Relaxed structures: InGa3O6

A uniaxial stress strained InGa3O6 along [0001]. Positive strain is tensile. The atoms and the rest of the lattice relaxed, so that the only stress is the imposed one.

InGa3O6 (R3), -1.5% uniaxial strain along [0001], relaxed in PBEsol (Quantum ESPRESSO):
{"group": "R3", "cell": {"a": 5.149, "c": 13.474}, "sites": [["Ga", "3a", 0, 0, 0.1448], ["Ga", "3a", 0, 0, 0.3578], ["Ga", "3a", 0, 0, 0.8529], ["In", "3a", 0, 0, 0.6354], ["O", "9b", 0.0256, 0.3523, 0.4203], ["O", "9b", 0.0596, 0.6976, 0.9161]]}

InGa3O6 (R3), -0.75% uniaxial strain along [0001], relaxed in PBEsol (Quantum ESPRESSO):
{"group": "R3", "cell": {"a": 5.14, "c": 13.577}, "sites": [["Ga", "3a", 0, 0, 0.1474], ["Ga", "3a", 0, 0, 0.6424], ["Ga", "3a", 0, 0, 0.8547], ["In", "3a", 0, 0, 0.364], ["O", "9b", 0.0064, 0.3143, 0.2464], ["O", "9b", 0.0285, 0.6357, 0.4174]]}

InGa3O6 (R3), +0.75% uniaxial strain along [0001], relaxed in PBEsol (Quantum ESPRESSO):
{"group": "R3", "cell": {"a": 5.122, "c": 13.782}, "sites": [["Ga", "3a", 0, 0, 0.1462], ["Ga", "3a", 0, 0, 0.3572], ["Ga", "3a", 0, 0, 0.8519], ["In", "3a", 0, 0, 0.6372], ["O", "9b", 0.025, 0.3523, 0.4202], ["O", "9b", 0.0591, 0.6975, 0.9156]]}

InGa3O6 (R3), +1.5% uniaxial strain along [0001], relaxed in PBEsol (Quantum ESPRESSO):
{"group": "R3", "cell": {"a": 5.113, "c": 13.885}, "sites": [["Ga", "3a", 0, 0, 0.1467], ["Ga", "3a", 0, 0, 0.3571], ["Ga", "3a", 0, 0, 0.8516], ["In", "3a", 0, 0, 0.6378], ["O", "9b", 0.0248, 0.3523, 0.4201], ["O", "9b", 0.0589, 0.6975, 0.9155]]}

InGa3O6 (R3), +1.5% uniaxial strain along [0001], other dimensions held, relaxed in PBEsol (Quantum ESPRESSO):
{"group": "R3", "cell": {"a": 5.131, "c": 13.885}, "sites": [["Ga", "3a", 0, 0, 0.1482], ["Ga", "3a", 0, 0, 0.6428], ["Ga", "3a", 0, 0, 0.8534], ["In", "3a", 0, 0, 0.3622], ["O", "9b", 0.0058, 0.3144, 0.2466], ["O", "9b", 0.0282, 0.6362, 0.4179]]}
